Pb2Ge5Se5Te2 (Imm2)

This crystal was built from Sn2Ge5Se5Te2 (Imm2; itself made from GeSe by substitution) by replacing Sn by Pb.

How was it computed?
VASP relaxed the cell in r2SCAN, with PBE PAW potentials (Ge_d, Se, Te, Pb_d), a 500 eV cutoff, Gaussian smearing of 0.02 eV. That geometry also served for the hybrid HSE06 (VASP). A copy was also relaxed with PBEsol (VASP).

Computing times, on virtual CPUs of a shared Intel Xeon server
Method | k-points | One run
r2SCAN (VASP) | 7×7×7 | 5.3 min on 16 CPUs
PBEsol (VASP) | 7×7×7 | 3.6 min on 8 CPUs
LAK (VASP) | 7×7×7 | 14 min on 2 CPUs
SCAN+rVV10 (VASP) | 7×7×7 | 7.7 min on 8 CPUs
HSE06 (VASP) | 4×4×4 | 71 min on 16 CPUs
One run is the wall time to compute the 14-atom cell from scratch, at fixed geometry with those k-points, plus any analysis of its bands, orbitals and charges, which differs between methods.

A machine-learned potential finds that this structure, once disturbed, distorts and gains at least 17 meV per atom. Spin-orbit coupling is left out of the properties listed below, though the crystal holds Pb and Te.

Where are the atoms?
data_Pb2Ge5Se5Te2
_symmetry_space_group_name_H-M 'Imm2'
_symmetry_Int_Tables_number 44
_cell_length_a 4.056
_cell_length_b 5.93
_cell_length_c 31.317
_cell_angle_alpha 90
_cell_angle_beta 90
_cell_angle_gamma 90
loop_
_atom_site_label
_atom_site_fract_x
_atom_site_fract_y
_atom_site_fract_z
Ge1 0 0 0.9936
Ge2 0 0 0.7298
Ge3 0 0 0.2953
Ge4 0 0 0.8614
Ge5 0 0 0.4239
Se1 0 0.5 0.1475
Se2 0.5 0 0.2217
Se3 0 0.5 0.283
Se4 0.5 0 0.349
Se5 0 0.5 0.415
Pb1 0 0 0.5832
Pb2 0 0 0.1583
Te1 0.5 0 0.4847
Te2 0.5 0 0.0536

What does the calculation predict?
Method | Band gap (eV) | Formation energy (eV/atom) | Volume per atom (Å³) | Harmonic-mean electron mass (m_e)
r2SCAN | 0.40 | −0.218 | 26.90 | 0.179
HSE06 | 0.57 | n/a | n/a | n/a
PBEsol | 0.00 | −0.234 | 25.12 | n/a

In r2SCAN the gap is indirect; the valence edge is mainly Te p and Se p.

What is known of its stability?
At 0 K, the machine-learned potential PET-MAD-S 1.6 finds it unstable, with imaginary vibration at the zone centre (down to 102i cm⁻¹).